Relaxed structures: TiMoS4

A uniaxial stress strained TiMoS4 along [1-100]. Positive strain is tensile. The atoms and the rest of the lattice relaxed, so that the only stress is the imposed one.

TiMoS4 (R3m), relaxed in BEEF-vdW (VASP):
{"group": "R3m", "cell": {"a": 3.27, "c": 38.958}, "sites": [["Mo", "3a", 0, 0, 0.5], ["S", "3a", 0, 0, 0.2944], ["S", "3a", 0, 0, 0.3727], ["S", "3a", 0, 0, 0.7938], ["S", "3a", 0, 0, 0.8728], ["Ti", "3a", 0, 0, 0.0003]]}

TiMoS4 (R3m), relaxed in LDA (CP2K):
{"group": "R3m", "cell": {"a": 3.195, "c": 34.597}, "sites": [["Mo", "3a", 0, 0, 0.5], ["S", "3a", 0, 0, 0.1225], ["S", "3a", 0, 0, 0.211], ["S", "3a", 0, 0, 0.6229], ["S", "3a", 0, 0, 0.71], ["Ti", "3a", 0, 0, 0.9996]]}

TiMoS4 (R3m), -0.8% uniaxial strain along [1-100], relaxed in r2SCAN+D3(BJ) (our DFT code):
{"group": "Cm", "cell": {"a": 5.574, "b": 3.253, "c": 12.22, "beta": 98.6}, "sites": [["Mo", "2a", 0.4994, 0, 0.4995], ["S", "2a", 0.2917, 0.5, 0.3728], ["S", "2a", 0.293, 0, 0.8756], ["S", "2a", 0.3748, 0.5, 0.6261], ["S", "2a", 0.3754, 0, 0.1266], ["Ti", "2a", 0.4997, 0.5, 0.0014]]}

TiMoS4 (R3m), -0.8% uniaxial strain along [1-100], relaxed in rVV10 (our DFT code):
{"group": "Cm", "cell": {"a": 5.652, "b": 3.298, "c": 12.273, "beta": 98.68}, "sites": [["Mo", "2a", 0.4995, 0, 0.4998], ["S", "2a", 0.2915, 0.5, 0.3718], ["S", "2a", 0.2926, 0, 0.8744], ["S", "2a", 0.3753, 0.5, 0.6277], ["S", "2a", 0.3755, 0, 0.1272], ["Ti", "2a", 0.4996, 0.5, 0.0012]]}

TiMoS4 (R3m), -0.8% uniaxial strain along [1-100], relaxed in HSE06+D3(BJ) (our DFT code):
{"group": "Cm", "cell": {"a": 5.483, "b": 3.199, "c": 11.827, "beta": 98.76}, "sites": [["Mo", "2a", 0.4991, 0, 0.499], ["S", "2a", 0.2901, 0.5, 0.3684], ["S", "2a", 0.292, 0, 0.8724], ["S", "2a", 0.3759, 0.5, 0.6294], ["S", "2a", 0.3769, 0, 0.1307], ["Ti", "2a", 0, 0, 0.002]]}

TiMoS4 (R3m), -0.8% uniaxial strain along [1-100], relaxed in LDA (CP2K):
{"group": "Cm", "cell": {"a": 5.49, "b": 3.203, "c": 11.688, "beta": 98.86}, "sites": [["Mo", "2a", 0.0005, 0.5, 0.5001], ["S", "2a", 0.1229, 0, 0.3675], ["S", "2a", 0.1231, 0.5, 0.8686], ["S", "2a", 0.209, 0.5, 0.13], ["S", "2a", 0.2101, 0, 0.6331], ["Ti", "2a", 0.0005, 0, 0.9986]]}

TiMoS4 (R3m), -1.6% uniaxial strain along [1-100], relaxed in r2SCAN+D3(BJ) (our DFT code):
{"group": "Cm", "cell": {"a": 5.529, "b": 3.262, "c": 12.226, "beta": 98.35}, "sites": [["Mo", "2a", 0.0012, 0.5, 0.5005], ["S", "2a", 0.1248, 0.5, 0.8734], ["S", "2a", 0.1261, 0, 0.3739], ["S", "2a", 0.2056, 0.5, 0.1244], ["S", "2a", 0.2075, 0, 0.6273], ["Ti", "2a", 0.0009, 0, 0.9986]]}

TiMoS4 (R3m), -1.6% uniaxial strain along [1-100], relaxed in rVV10 (our DFT code):
{"group": "Cm", "cell": {"a": 5.607, "b": 3.307, "c": 12.282, "beta": 98.43}, "sites": [["Mo", "2a", 0.001, 0.5, 0.5002], ["S", "2a", 0.1247, 0.5, 0.8728], ["S", "2a", 0.1254, 0, 0.3723], ["S", "2a", 0.2061, 0.5, 0.1256], ["S", "2a", 0.2077, 0, 0.6283], ["Ti", "2a", 0.0011, 0, 0.9988]]}

TiMoS4 (R3m), -1.6% uniaxial strain along [1-100], relaxed in HSE06+D3(BJ) (our DFT code):
{"group": "Cm", "cell": {"a": 5.438, "b": 3.207, "c": 11.831, "beta": 98.53}, "sites": [["Mo", "2a", 0.4984, 0, 0.499], ["S", "2a", 0.2907, 0.5, 0.3683], ["S", "2a", 0.2934, 0, 0.8724], ["S", "2a", 0.3751, 0.5, 0.6295], ["S", "2a", 0.3769, 0, 0.1309], ["Ti", "2a", 0.4995, 0.5, 0.002]]}

TiMoS4 (R3m), -1.6% uniaxial strain along [1-100], relaxed in LDA (CP2K):
{"group": "Cm", "cell": {"a": 5.446, "b": 3.212, "c": 11.697, "beta": 98.62}, "sites": [["Mo", "2a", 0.499, 0, 0.4998], ["S", "2a", 0.2909, 0.5, 0.3668], ["S", "2a", 0.2922, 0, 0.8701], ["S", "2a", 0.3765, 0.5, 0.6324], ["S", "2a", 0.3768, 0, 0.1315], ["Ti", "2a", 0.4986, 0.5, 0.0015]]}

TiMoS4 (R3m), -2.4% uniaxial strain along [1-100], relaxed in r2SCAN+D3(BJ) (our DFT code):
{"group": "Cm", "cell": {"a": 5.485, "b": 3.271, "c": 12.23, "beta": 98.07}, "sites": [["Mo", "2a", 0.498, 0, 0.4994], ["S", "2a", 0.2934, 0.5, 0.3726], ["S", "2a", 0.2961, 0, 0.8756], ["S", "2a", 0.3728, 0.5, 0.6261], ["S", "2a", 0.375, 0, 0.1267], ["Ti", "2a", 0.4986, 0.5, 0.0015]]}

TiMoS4 (R3m), -2.4% uniaxial strain along [1-100], relaxed in rVV10 (our DFT code):
{"group": "Cm", "cell": {"a": 5.561, "b": 3.317, "c": 12.289, "beta": 98.15}, "sites": [["Mo", "2a", 0.0018, 0.5, 0.5003], ["S", "2a", 0.1249, 0.5, 0.8728], ["S", "2a", 0.1265, 0, 0.3723], ["S", "2a", 0.2044, 0.5, 0.1255], ["S", "2a", 0.2068, 0, 0.6283], ["Ti", "2a", 0.0017, 0, 0.9988]]}

TiMoS4 (R3m), -2.4% uniaxial strain along [1-100], relaxed in BEEF-vdW (VASP):
{"group": "Cm", "cell": {"a": 5.528, "b": 3.296, "c": 13.134, "beta": 97.25}, "sites": [["Mo", "2a", 0.0023, 0.5, 0.5004], ["S", "2a", 0.1288, 0.5, 0.8814], ["S", "2a", 0.1315, 0, 0.3817], ["S", "2a", 0.1996, 0.5, 0.1165], ["S", "2a", 0.2027, 0, 0.6191], ["Ti", "2a", 0.0011, 0, 0.9989]]}

TiMoS4 (R3m), -2.4% uniaxial strain along [1-100], relaxed in HSE06+D3(BJ) (our DFT code):
{"group": "Cm", "cell": {"a": 5.394, "b": 3.216, "c": 11.832, "beta": 98.28}, "sites": [["Mo", "2a", 0.4975, 0, 0.4989], ["S", "2a", 0.2914, 0.5, 0.3681], ["S", "2a", 0.295, 0, 0.8723], ["S", "2a", 0.3741, 0.5, 0.6296], ["S", "2a", 0.3769, 0, 0.131], ["Ti", "2a", 0.4991, 0.5, 0.0021]]}

TiMoS4 (R3m), -2.4% uniaxial strain along [1-100], relaxed in LDA (CP2K):
{"group": "Cm", "cell": {"a": 5.402, "b": 3.221, "c": 11.707, "beta": 98.34}, "sites": [["Mo", "2a", 0.4984, 0, 0.4997], ["S", "2a", 0.292, 0.5, 0.3667], ["S", "2a", 0.2937, 0, 0.8702], ["S", "2a", 0.3757, 0.5, 0.6324], ["S", "2a", 0.3765, 0, 0.1316], ["Ti", "2a", 0.4977, 0.5, 0.0015]]}

TiMoS4 (R3m), -2.4% uniaxial strain along [1-100], other dimensions held, relaxed in r2SCAN+D3(BJ) (our DFT code):
{"group": "Cm", "cell": {"a": 5.484, "b": 3.244, "c": 12.206, "beta": 98.61}, "sites": [["Mo", "2a", 0.001, 0.5, 0.5006], ["S", "2a", 0.1237, 0.5, 0.8726], ["S", "2a", 0.1239, 0, 0.3732], ["S", "2a", 0.2071, 0.5, 0.125], ["S", "2a", 0.2088, 0, 0.6281], ["Ti", "2a", 0.0015, 0, 0.9985]]}

TiMoS4 (R3m), -2.4% uniaxial strain along [1-100], other dimensions held, relaxed in rVV10 (our DFT code):
{"group": "Cm", "cell": {"a": 5.561, "b": 3.29, "c": 12.255, "beta": 98.7}, "sites": [["Mo", "2a", 0.001, 0.5, 0.5003], ["S", "2a", 0.1234, 0.5, 0.872], ["S", "2a", 0.1234, 0, 0.3715], ["S", "2a", 0.2073, 0.5, 0.1262], ["S", "2a", 0.2092, 0, 0.6292], ["Ti", "2a", 0.0016, 0, 0.9987]]}

TiMoS4 (R3m), -2.4% uniaxial strain along [1-100], other dimensions held, relaxed in LDA (CP2K):
{"group": "Cm", "cell": {"a": 5.402, "b": 3.195, "c": 11.669, "beta": 98.88}, "sites": [["Mo", "2a", 0.0009, 0.5, 0.5003], ["S", "2a", 0.1215, 0, 0.3667], ["S", "2a", 0.1219, 0.5, 0.8677], ["S", "2a", 0.2092, 0.5, 0.1306], ["S", "2a", 0.2106, 0, 0.6342], ["Ti", "2a", 0.002, 0, 0.9985]]}
